Relaxed structures: TaNbSb2

Films of TaNbSb2 with (010) faces were cut to different thicknesses. Each has the bulk's composition, and bare surfaces. Indices refer to the conventional cell of the ordered crystal (Imm2). On the tetragonal axes of the simpler crystal in which Nb and Ta aren't told apart, (010) is of the type {100}. The in-plane lattice was held at the bulk's, and all atoms relaxed.

The (010) surface of TaNbSb2 (Imm2), 3.7 Å film, relaxed in PBE (VASP):
8
Lattice="12.2775 0 0 0 3.7209 0 0 0 14.8747" pbc="T T F"
Sb 4.418 0 4.646
Nb 3.282 1.86 6.587
Ta 5.346 0 7.152
Sb 1.261 0 7.309
Sb 7.4 1.86 7.566
Ta 11.485 1.86 7.723
Nb 9.42 0 8.287
Sb 10.556 1.86 10.229

The (010) surface of TaNbSb2 (Imm2), 5.6 Å film, relaxed in PBE (VASP):
12
Lattice="12.2775 0 0 0 3.7209 0 0 0 16.7494" pbc="T T F"
Sb 7.175 1.86 5.94
Nb 9.454 0 6.236
Sb 4.575 0 6.857
Ta 11.526 1.86 6.942
Sb 0.92 0 8.375
Ta 7.189 0 8.375
Nb 3.081 1.86 8.375
Sb 9.239 1.86 8.375
Ta 11.526 1.86 9.807
Sb 4.575 0 9.892
Nb 9.454 0 10.513
Sb 7.175 1.86 10.809

The (010) surface of TaNbSb2 (Imm2), 7.5 Å film, relaxed in PBE (VASP):
16
Lattice="12.2775 0 0 0 3.7209 0 0 0 18.624" pbc="T T F"
Sb 4.435 0 6.248
Sb 7.301 1.86 6.383
Ta 11.564 1.86 6.613
Nb 9.472 0 6.771
Nb 3.09 1.86 7.996
Sb 0.894 0 8.113
Ta 6.333 0 8.358
Sb 10.079 1.86 8.804
Sb 3.94 0 9.82
Ta 0.194 1.86 10.266
Sb 7.033 1.86 10.511
Nb 9.229 0 10.628
Nb 3.333 1.86 11.853
Ta 5.425 0 12.011
Sb 1.162 0 12.241
Sb 10.574 1.86 12.376
